Relaxed structures: HfO2

Films of HfO2 with (100) faces were cut to different thicknesses. Each has the bulk's composition, and bare surfaces. The in-plane lattice was held at the bulk's, and all atoms relaxed.

HfO2 (P42/nmc), relaxed in LDA (GPAW):
{"group": "P4_2/nmc", "origin": 2, "cell": {"a": 3.534, "c": 5.086}, "sites": [["Hf", "2b", 0.25, 0.75, 0.75], ["O", "4d", 0.25, 0.25, 0.4562]]}

The (100) surface of HfO2 (P42/nmc), 5.3 Å film, relaxed in LDA (GPAW):
9
Lattice="3.534 0 0 0 5.0858 0 0 0 16.5272" pbc="T T F"
O 1.767 1.328 6.535
O 1.767 3.983 6.468
Hf 0 0.02 6.669
O 0 1.264 8.264
Hf 1.767 2.525 8.264
O 0 3.794 8.264
Hf 0 0.02 9.858
O 1.767 1.328 9.992
O 1.767 3.983 10.059

The (100) surface of HfO2 (P42/nmc), 7.1 Å film, relaxed in LDA (GPAW):
12
Lattice="3.534 0 0 0 5.0858 0 0 0 18.2907" pbc="T T F"
O 1.767 3.448 6.344
O 1.767 0.738 6.401
Hf 0 4.579 6.744
Hf 1.767 2.086 7.859
O 0 3.186 8.146
O 0 0.745 8.3
O 1.767 1.798 9.991
O 1.767 4.443 10.144
Hf 0 0.457 10.432
Hf 1.767 3.049 11.547
O 0 1.805 11.889
O 0 4.181 11.947

The (100) surface of HfO2 (P42/nmc), 8.8 Å film, relaxed in LDA (GPAW):
15
Lattice="3.534 0 0 0 5.0858 0 0 0 20.0543" pbc="T T F"
O 1.767 3.884 6.432
O 1.767 1.217 6.481
Hf 0 5.014 6.71
Hf 1.767 2.51 8.064
O 0 1.181 8.256
O 0 3.691 8.25
Hf 0 0.131 10.027
O 1.767 1.728 10.027
O 1.767 4.278 10.027
O 0 1.181 11.799
O 0 3.691 11.804
Hf 1.767 2.51 11.99
Hf 0 5.014 13.344
O 1.767 1.217 13.574
O 1.767 3.884 13.622
